Monoclinic TaW6 from first principles

The starting structure is that of W (Im-3m), with 1/7 of the W replaced by Ta in one ordered arrangement.

How was it computed?
We optimised the atoms and lattice with plane-wave PBEsol in VASP, keeping the symmetry. For comparison we relaxed it with the machine-learned potential PET-MAD-S 1.6.

Computing times, on virtual CPUs of a shared server
Method | k-points | One run
PBEsol (VASP) | 13×13×6 | 4.4 min on 6 CPUs
PET-MAD-S 1.6 | n/a | under 1 s on 1 CPU
One run is the wall time to compute the 7-atom cell from scratch, at fixed geometry with those k-points, plus any analysis of its bands, orbitals and charges, which differs between methods.

The density of states is a broadened average over interpolated bands, and can be 20% or more from the value at the Fermi level itself.

What does the calculation predict?
Property | Method and value
Formation energy (eV/atom) | PBEsol gives −0.061, PET-MAD-S 1.6 gives −0.041
Volume per atom (Å³) | PBEsol gives 15.95, PET-MAD-S 1.6 gives 16.19
Bulk modulus (GPa) | PET-MAD-S 1.6 gives 220
Density of states at E_F (states/eV per atom) | PBEsol gives 0.38

It has no band gap in PBEsol, and the states at the Fermi level are mainly W d. The force field EAM disagrees on the bulk modulus, giving 288 GPa.

What is known of its stability?
At 0 K, PET-MAD-S 1.6 finds no imaginary vibration in a supercell of 56 atoms.

Where are the atoms?
data_TaW6
_symmetry_space_group_name_H-M 'C2/m'
_symmetry_Int_Tables_number 12
_cell_length_a 10.032
_cell_length_b 3.171
_cell_length_c 7.09
_cell_angle_alpha 90
_cell_angle_beta 98.15
_cell_angle_gamma 90
loop_
_atom_site_label
_atom_site_fract_x
_atom_site_fract_y
_atom_site_fract_z
Ta1 0 0 0
W1 0.716 0 0.1445
W2 0.4273 0 0.2888
W3 0.1425 0 0.4288